Relaxed structures: Nb2WMo2

Films of Nb2WMo2 with (101) faces were cut to different thicknesses. Each has the bulk's composition, and bare surfaces. Indices refer to the conventional cell of the ordered crystal (I4/mmm). The in-plane lattice was held at the bulk's, and all atoms relaxed.

The (101) surface of Nb2WMo2 (I4/mmm), 6.3 Å film, relaxed in PBE (VASP):
10
Lattice="8.4107 0.0038 0 -0.6131 3.1486 0 0 0 18.6863" pbc="T T F"
Mo 6.411 2.882 6.721
Nb 2.902 2.199 7.254
W -0.061 1.622 7.784
Nb 5.328 1.037 8.343
Mo 2.136 0.416 8.992
Mo 6.891 2.976 9.695
Nb 3.699 2.354 10.344
W 0.677 1.766 10.902
Nb 6.124 1.193 11.432
Mo 2.616 0.509 11.966

The (101) surface of Nb2WMo2 (I4/mmm), 9.4 Å film, relaxed in PBE (VASP):
15
Lattice="8.4107 0.0038 0 -0.6131 3.1486 0 0 0 21.8358" pbc="T T F"
Mo 6.411 2.882 6.71
Nb 2.903 2.199 7.249
W -0.076 1.619 7.823
Nb 5.313 1.034 8.327
Mo 2.128 0.414 9.008
Mo 6.88 2.974 9.679
Nb 3.678 2.35 10.273
W 0.615 1.754 10.918
Nb 5.963 1.161 11.563
Mo 2.761 0.538 12.157
Mo 7.513 3.097 12.828
Nb 4.329 2.477 13.509
W 1.306 1.888 14.012
Nb 6.739 1.312 14.586
Mo 3.23 0.629 15.126

The (101) surface of Nb2WMo2 (I4/mmm), 12.6 Å film, relaxed in PBE (VASP):
20
Lattice="8.4107 0.0038 0 -0.6131 3.1486 0 0 0 24.9853" pbc="T T F"
Mo 6.419 2.884 6.702
Nb 2.891 2.197 7.253
W -0.085 1.617 7.825
Nb 5.305 1.033 8.314
Mo 2.122 0.413 9.014
Mo 6.884 2.974 9.681
Nb 3.687 2.352 10.269
W 0.619 1.754 10.949
Nb 5.958 1.16 11.545
Mo 2.755 0.536 12.173
Mo 7.501 3.095 12.812
Nb 4.298 2.471 13.441
W 1.226 1.873 14.037
Nb 6.569 1.279 14.716
Mo 3.372 0.657 15.305
Mo 0.336 0.065 15.972
Nb 4.951 2.598 16.671
W 1.93 2.01 17.16
Nb 7.365 1.434 17.732
Mo 3.837 0.747 18.284
